Computed properties of W2MoSe9 (P-3m1)

W2MoSe9 was derived from W2MoO9 (P-3m1; itself made from WO3 by substitution) by replacing O by Se.

Structure relaxed by r2SCAN in the program VASP. Relaxed separately: PBEsol (VASP) and the machine-learned potential PET-MAD-S 1.6.

Computing times, on virtual CPUs of a shared server
Method | k-points | One run
r2SCAN (VASP) | 6×6×4 | not given
r2SCAN (GPAW) | 6×6×4 | 4.2 min on 8 CPUs
PBEsol (VASP) | 6×6×4 | not given
SCAN (VASP) | 6×6×4 | not given
HSEsol (VASP) | 3×3×2 | not given
PET-MAD-S 1.6 | n/a | under 1 s on 1 CPU
One run is the wall time to compute the 12-atom cell from scratch, at fixed geometry with those k-points, plus any analysis of its bands, orbitals and charges, which differs between methods.

A machine-learned potential finds that this structure, once disturbed, distorts and gains at least 356 meV per atom. The density of states is a broadened average over interpolated bands, and can be 20% or more from the value at the Fermi level itself.

{"space_group": "P-3m1 (No. 164)", "abc_angstrom": [6.946, 6.946, 8.542], "angles": [90, 90, 120], "sites": [["Se", "3f", 0, 0.5, 0.5], ["Se", "6i", 0.3339, 0.167, 0.1675], ["Mo", "1a", 0, 0, 0], ["W", "2d", 0.6667, 0.3333, 0.3287]]}

Property | r2SCAN | PBEsol | PET-MAD-S 1.6
Formation energy (eV/atom) | 0.180 | 0.224 | n/a
Volume per atom (Å³) | 29.74 | 29.24 | 29.26
Density of states within 0.4 eV of E_F (states/eV per atom) | 0.72 | 0.75 | n/a

It has no band gap in r2SCAN, and the states at the Fermi level are mainly Se p.

At 0 K, PET-MAD-S 1.6 finds it unstable, with imaginary vibration at the zone centre (down to 62i cm⁻¹). In r2SCAN it is unstable against its elements.